Relaxed structures: Cu3Zn

Films of Cu3Zn were cut with (0001) or (10-10) faces. Each has the bulk's composition, and bare surfaces. The in-plane lattice was held at the bulk's, and all atoms relaxed.

The (0001) surface of Cu3Zn (P63/mmc), 8.4 Å film, relaxed in r2SCAN (VASP):
16
Lattice="5.1361 0 0 -2.568 4.448 0 0 0 19.2723" pbc="T T F"
Zn 0 2.965 6.402
Cu 1.284 0.741 6.529
Cu 3.852 0.741 6.529
Cu 2.568 2.965 6.529
Cu 0 1.472 8.578
Zn 2.568 1.483 8.618
Cu -1.293 3.712 8.578
Cu 1.293 3.712 8.578
Cu 1.275 0.736 10.695
Cu 3.861 0.736 10.695
Zn 0 2.965 10.655
Cu 2.568 2.976 10.695
Cu 0 1.483 12.744
Cu -1.284 3.706 12.744
Cu 1.284 3.706 12.744
Zn 2.568 1.483 12.87

The (0001) surface of Cu3Zn (P63/mmc), 8.4 Å film, relaxed in PBEsol (VASP):
16
Lattice="5.1165 0 0 -2.5582 4.431 0 0 0 19.2723" pbc="T T F"
Zn 0 2.954 6.409
Cu 1.28 0.739 6.536
Cu 3.837 0.739 6.536
Cu 2.558 2.953 6.536
Cu 0 1.466 8.581
Zn 2.558 1.477 8.62
Cu -1.288 3.698 8.581
Cu 1.288 3.698 8.581
Cu 1.27 0.733 10.691
Cu 3.846 0.733 10.691
Zn 0 2.954 10.652
Cu 2.558 2.965 10.691
Cu 0 1.478 12.736
Cu -1.279 3.692 12.736
Cu 1.279 3.692 12.736
Zn 2.558 1.477 12.863

The (10-10) surface of Cu3Zn (P63/mmc), 8.8 Å film, relaxed in r2SCAN (VASP):
16
Lattice="4.1825 0 0 0 5.1361 0 0 0 20.3701" pbc="T T F"
Zn 1.046 0 6.498
Cu 1.046 2.568 6.612
Cu 3.137 1.295 7.183
Cu 3.137 3.841 7.183
Cu 1.046 1.287 8.721
Cu 1.046 3.849 8.721
Zn 3.137 0 9.427
Cu 3.137 2.568 9.421
Cu 1.046 0 10.949
Zn 1.046 2.568 10.943
Cu 3.137 1.281 11.65
Cu 3.137 3.855 11.65
Cu 1.046 1.273 13.187
Cu 1.046 3.863 13.187
Cu 3.137 0 13.758
Zn 3.137 2.568 13.872

The (10-10) surface of Cu3Zn (P63/mmc), 8.8 Å film, relaxed in PBEsol (VASP):
16
Lattice="4.1674 0 0 0 5.1165 0 0 0 20.3701" pbc="T T F"
Zn 1.042 0 6.505
Cu 1.042 2.558 6.626
Cu 3.126 1.289 7.195
Cu 3.126 3.827 7.195
Cu 1.042 1.281 8.727
Cu 1.042 3.836 8.727
Zn 3.126 0 9.431
Cu 3.126 2.558 9.424
Cu 1.042 0 10.946
Zn 1.042 2.558 10.939
Cu 3.126 1.277 11.643
Cu 3.126 3.839 11.643
Cu 1.042 1.269 13.176
Cu 1.042 3.847 13.176
Cu 3.126 0 13.744
Zn 3.126 2.558 13.865
